Computed properties of Au4Ag (I4/mmm)

Au4Ag was derived from Au4Cu (I4/mmm) by replacing Cu by Ag.

How was it computed?
The geometry is from r2SCAN (our DFT code, 500 eV cutoff) under symmetry constraints. Values from PBEsol (our DFT code) follow a separate relaxation.

Computing times, on virtual CPUs of a shared AMD EPYC server
Method | k-points | One run
r2SCAN (our DFT code) | 12×12×12 | 70 s on 1 CPU
PBEsol (our DFT code) | 12×12×12 | 40 s on 1 CPU
TM (VASP) | 12×12×12 | not given
r2SCAN+D4+SOC (our DFT code) | 12×12×12 | 71 s on 2 CPUs
HSE06 (our DFT code) | 10×10×10 | 35 s on 12 CPUs
One run is the wall time to compute the 5-atom cell from scratch, at fixed geometry with those k-points, plus any analysis of its bands, orbitals and charges, which differs between methods.

The plasma energy is the unscreened one, from the bands' slopes on the Fermi surface, which was sampled on a fine grid of its own, and not on the k-mesh. It is not the plasmon's energy, which is shifted by transitions between bands. Among metals that have been measured, Drude fits to optical data mostly come within 10% of such values for simple and noble metals. They are up to about 40% lower for transition metals and their compounds, and lower still for strongly correlated ones. The mean over directions is a root mean square. Spin-orbit coupling can matter with Au: in tests on metals with 5d elements, it lowered the plasma energy by 5% typically and 17% at most. The resistivity is only the part that phonons cause in a perfect, ordered crystal, by the Boltzmann equation with harmonic phonons and no thermal expansion. In tests, half of 74 compounds measured 1.1 to 2 times r2SCAN's value, or 1.2 to 2.1 times PBEsol's, in part from their defects. A quarter measured more, carbides often several times as much, and a few about a third less than was computed. Spin-orbit coupling is left out, and can matter with Au: in tests with Ta, W, Re, Ir and Pt, leaving it out put the resistivity 4 to 36% low. The mean over directions is the inverse of the mean conductivity, and is near a polycrystal's value.

What does the calculation predict?
Formation energy (eV/atom): r2SCAN gives −0.031, PBEsol gives −0.023
Volume per atom (Å³): r2SCAN gives 17.48, PBEsol gives 16.91
Resistivity from phonons at 300 K (mean over directions), in μΩ cm: r2SCAN gives 3.19, PBEsol gives 2.69
Drude plasma energy (mean over directions), in eV: r2SCAN gives 8.73, PBEsol gives 8.51

It has no band gap in r2SCAN. It has none in HSE06 either.

What has been measured?
A sample of this composition has been made, with a cell that fits Fm-3m (McKeehan, 1922).

What is known of its stability?
At 0 K, r2SCAN finds no imaginary vibration in a supercell of 625 atoms.

Where are the atoms?
The crystal is tetragonal (I4/mmm). Its primitive cell in JSON:
{"lattice_angstrom": [[0.0, -2.9284, 0.0], [-2.9284, 0.0, 0.0], [1.4642, -1.4642, -10.1931]], "species": ["Ag", "Au", "Au", "Au", "Au"], "fractional": [[0.0, 0.0, 0.0], [0.2, 0.8, 0.6], [0.8, 0.2, 0.4], [0.4007, 0.5993, 0.1987], [0.5993, 0.4007, 0.8013]]}